Relaxed structures: Ti2AlN

Shear strain was applied to Ti2AlN between [0001] and [11-20]. The strain is the decrease of the right angle between them, in hundredths of a radian. Only the atoms relaxed in the strained cells.

Ti2AlN (P63/mmc), relaxed in SCAN+rVV10 (VASP):
{"group": "P6_3/mmc", "cell": {"a": 2.974, "c": 13.559}, "sites": [["Al", "2c", "1/3", "2/3", 0.25], ["N", "2a", 0, 0, 0], ["Ti", "4f", "1/3", "2/3", 0.5863]]}

Ti2AlN (P63/mmc), relaxed in HSE12s (our DFT code):
{"group": "P6_3/mmc", "cell": {"a": 2.956, "c": 13.545}, "sites": [["Al", "2c", "1/3", "2/3", 0.25], ["N", "2a", 0, 0, 0], ["Ti", "4f", "1/3", "2/3", 0.5853]]}

Ti2AlN (P63/mmc), +1.12% shear strain between [0001] and [11-20], relaxed in r2SCAN (our DFT code):
{"group": "C2/c", "cell": {"a": 2.977, "b": 5.155, "c": 13.622, "beta": 90.64}, "sites": [["Al", "4e", 0, 0.3335, 0.75], ["N", "4a", 0, 0, 0], ["Ti", "8f", 0.0017, 0.3333, 0.0856]]}

Ti2AlN (P63/mmc), +1.12% shear strain between [0001] and [11-20], relaxed in PBEsol (our DFT code):
{"group": "C2/c", "cell": {"a": 2.964, "b": 5.133, "c": 13.537, "beta": 90.64}, "sites": [["Al", "4e", 0, 0.3335, 0.75], ["N", "4a", 0, 0, 0], ["Ti", "8f", 0.0019, 0.3333, 0.085]]}

Ti2AlN (P63/mmc), +1.12% shear strain between [0001] and [11-20], relaxed in optB88-vdW (VASP):
{"group": "C2/c", "cell": {"a": 2.995, "b": 5.187, "c": 13.594, "beta": 90.64}, "sites": [["Al", "4e", 0, 0.3335, 0.75], ["N", "4a", 0, 0, 0], ["Ti", "8f", 0.0018, 0.3333, 0.0857]]}

Ti2AlN (P63/mmc), +1.12% shear strain between [0001] and [11-20], relaxed in HSE06 (our DFT code):
{"group": "C2/c", "cell": {"a": 2.963, "b": 5.133, "c": 13.569, "beta": 90.64}, "sites": [["Al", "4e", 0, 0.3335, 0.75], ["N", "4a", 0, 0, 0], ["Ti", "8f", 0.0014, 0.3333, 0.0853]]}

Ti2AlN (P63/mmc), +1.12% shear strain between [0001] and [11-20], relaxed in HSE12s (our DFT code):
{"group": "C2/c", "cell": {"a": 2.956, "b": 5.12, "c": 13.545, "beta": 90.64}, "sites": [["Al", "4e", 0, 0.3335, 0.75], ["N", "4a", 0, 0, 0], ["Ti", "8f", 0.0015, 0.3333, 0.0853]]}

Ti2AlN (P63/mmc), +2.25% shear strain between [0001] and [11-20], relaxed in r2SCAN (our DFT code):
{"group": "C2/c", "cell": {"a": 2.977, "b": 5.155, "c": 13.623, "beta": 91.29}, "sites": [["Al", "4e", 0, 0.334, 0.75], ["N", "4a", 0, 0, 0], ["Ti", "8f", 0.0034, 0.3333, 0.0856]]}

Ti2AlN (P63/mmc), +2.25% shear strain between [0001] and [11-20], relaxed in PBEsol (our DFT code):
{"group": "C2/c", "cell": {"a": 2.964, "b": 5.133, "c": 13.537, "beta": 91.29}, "sites": [["Al", "4e", 0, 0.334, 0.75], ["N", "4a", 0, 0, 0], ["Ti", "8f", 0.0037, 0.3333, 0.085]]}

Ti2AlN (P63/mmc), +2.25% shear strain between [0001] and [11-20], relaxed in optB88-vdW (VASP):
{"group": "C2/c", "cell": {"a": 2.995, "b": 5.187, "c": 13.595, "beta": 91.29}, "sites": [["Al", "4e", 0, 0.334, 0.75], ["N", "4a", 0, 0, 0], ["Ti", "8f", 0.0037, 0.3333, 0.0857]]}

Ti2AlN (P63/mmc), +2.25% shear strain between [0001] and [11-20], relaxed in HSE06 (our DFT code):
{"group": "C2/c", "cell": {"a": 2.963, "b": 5.133, "c": 13.57, "beta": 91.29}, "sites": [["Al", "4e", 0, 0.3339, 0.75], ["N", "4a", 0, 0, 0], ["Ti", "8f", 0.0029, 0.3333, 0.0853]]}

Ti2AlN (P63/mmc), +2.25% shear strain between [0001] and [11-20], relaxed in HSE12s (our DFT code):
{"group": "C2/c", "cell": {"a": 2.956, "b": 5.12, "c": 13.546, "beta": 91.29}, "sites": [["Al", "4e", 0, 0.3339, 0.75], ["N", "4a", 0, 0, 0], ["Ti", "8f", 0.003, 0.3333, 0.0852]]}

Ti2AlN (P63/mmc), +3.38% shear strain between [0001] and [11-20], relaxed in r2SCAN (our DFT code):
{"group": "C2/c", "cell": {"a": 2.977, "b": 5.155, "c": 13.624, "beta": 91.94}, "sites": [["Al", "4e", 0, 0.3347, 0.75], ["N", "4a", 0, 0, 0], ["Ti", "8f", 0.0052, 0.3333, 0.0855]]}

Ti2AlN (P63/mmc), +3.38% shear strain between [0001] and [11-20], relaxed in PBEsol (our DFT code):
{"group": "C2/c", "cell": {"a": 2.964, "b": 5.133, "c": 13.539, "beta": 91.94}, "sites": [["Al", "4e", 0, 0.3348, 0.75], ["N", "4a", 0, 0, 0], ["Ti", "8f", 0.0057, 0.3333, 0.085]]}

Ti2AlN (P63/mmc), +3.38% shear strain between [0001] and [11-20], relaxed in optB88-vdW (VASP):
{"group": "C2/c", "cell": {"a": 2.995, "b": 5.187, "c": 13.596, "beta": 91.94}, "sites": [["Al", "4e", 0, 0.3348, 0.75], ["N", "4a", 0, 0, 0], ["Ti", "8f", 0.0056, 0.3333, 0.0857]]}

Ti2AlN (P63/mmc), +3.38% shear strain between [0001] and [11-20], relaxed in r2SCAN+rVV10 (VASP):
{"group": "C2/c", "cell": {"a": 2.975, "b": 5.151, "c": 13.608, "beta": 91.94}, "sites": [["Al", "4e", 0, 0.3347, 0.75], ["N", "4a", 0, 0, 0], ["Ti", "8f", 0.0051, 0.3332, 0.086]]}

Ti2AlN (P63/mmc), +3.38% shear strain between [0001] and [11-20], relaxed in SCAN+rVV10 (VASP):
{"group": "C2/c", "cell": {"a": 2.974, "b": 5.151, "c": 13.561, "beta": 91.94}, "sites": [["Al", "4e", 0, 0.3344, 0.75], ["N", "4a", 0, 0, 0], ["Ti", "8f", 0.0051, 0.3336, 0.0861]]}

Ti2AlN (P63/mmc), +3.38% shear strain between [0001] and [11-20], relaxed in HSE06 (our DFT code):
{"group": "C2/c", "cell": {"a": 2.964, "b": 5.133, "c": 13.571, "beta": 91.94}, "sites": [["Al", "4e", 0, 0.3347, 0.75], ["N", "4a", 0, 0, 0], ["Ti", "8f", 0.0044, 0.3332, 0.0853]]}

Ti2AlN (P63/mmc), +3.38% shear strain between [0001] and [11-20], relaxed in HSE12s (our DFT code):
{"group": "C2/c", "cell": {"a": 2.956, "b": 5.12, "c": 13.547, "beta": 91.94}, "sites": [["Al", "4e", 0, 0.3347, 0.75], ["N", "4a", 0, 0, 0], ["Ti", "8f", 0.0045, 0.3332, 0.0852]]}
